Relaxed structures: TiBiSc2O6

In TiBiSc2O6, every Ti atom was replaced by Al or Lu. Each began in the structure of TiBiSc2O6, and the atoms and the lattice relaxed within its symmetry.

TiBiSc2O6 (R32), spin-polarized, unstable to distortion according to a learned potential, relaxed in PW91 (SIESTA):
{"group": "R32", "cell": {"a": 5.62, "c": 14.089}, "sites": [["Bi", "3a", 0, 0, 0], ["O", "9d", 0, 0.4137, 0], ["O", "9e", 0, 0.6682, 0.5], ["Sc", "6c", 0, 0, 0.2497], ["Ti", "3b", 0, 0, 0.5]]}

AlBiSc2O6 (R32), unstable to distortion according to a learned potential, relaxed in PW91 (SIESTA):
{"group": "R32", "cell": {"a": 5.501, "c": 14.337}, "sites": [["Al", "3b", 0, 0, 0.5], ["Bi", "3a", 0, 0, 0], ["O", "9d", 0, 0.4114, 0], ["O", "9e", 0, 0.6716, 0.5], ["Sc", "6c", 0, 0, 0.2493]]}

LuBiSc2O6 (R32), unstable to distortion according to a learned potential, relaxed in PW91 (SIESTA):
{"group": "R32", "cell": {"a": 5.711, "c": 13.776}, "sites": [["Bi", "3a", 0, 0, 0], ["Lu", "3b", 0, 0, 0.5], ["O", "9d", 0, 0.4076, 0], ["O", "9e", 0, 0.6207, 0.5], ["Sc", "6c", 0, 0, 0.2484]]}

LuBiSc2O6 (R32), held on the lattice of TiBiSc2O6, relaxed in PBE (VASP):
{"group": "R32", "cell": {"a": 5.618, "c": 14.153}, "sites": [["Bi", "3a", 0, 0, 0], ["Lu", "3b", 0, 0, 0.5], ["O", "9d", 0, 0.4052, 0], ["O", "9e", 0, 0.619, 0.5], ["Sc", "6c", 0, 0, 0.2484]]}

LuBiSc2O6 (R32), held on the lattice of TiBiSc2O6, relaxed in PW91 (SIESTA):
{"group": "R32", "cell": {"a": 5.62, "c": 14.091}, "sites": [["Bi", "3a", 0, 0, 0], ["Lu", "3b", 0, 0, 0.5], ["O", "9d", 0, 0.411, 0], ["O", "9e", 0, 0.6183, 0.5], ["Sc", "6c", 0, 0, 0.2484]]}
